Relaxed structures: CdZnCl4

In a sheet of CdZnCl4, a fraction x of the Zn atoms was replaced by Mg. Every composition used one cell of 12 atoms with 2 of these sites, and the atoms and the in-plane lattice relaxed.

A sheet of Cd2MgZnCl8, relaxed in PBE (VASP):
12
Lattice="3.7604 0 0 0 13.0668 0 0 0 15.9898" pbc="T T F"
Cl 1.88 5.246 6.547
Cl 0 8.721 6.524
Cl 0 2.109 6.632
Cl 1.88 12.14 6.632
Mg 0 4.234 7.932
Zn 1.88 1.121 8.021
Cd 1.88 7.526 7.953
Cd 0 10.935 8.075
Cl 1.88 3.206 9.32
Cl 0 0.156 9.421
Cl 0 6.31 9.38
Cl 1.88 9.737 9.503

A sheet of CdMgCl4, relaxed in PBE (VASP):
12
Lattice="3.7732 0 0 0 13.1449 0 0 0 15.984" pbc="T T F"
Cl 0 8.752 6.51
Cl 0 2.147 6.645
Cl 1.887 5.28 6.563
Cl 1.887 12.18 6.603
Cd 1.887 7.571 7.947
Mg 1.887 1.125 8.027
Mg 0 4.281 7.957
Cd 0 10.98 8.037
Cl 1.887 3.259 9.339
Cl 0 0.125 9.421
Cl 0 6.371 9.381
Cl 1.887 9.799 9.474
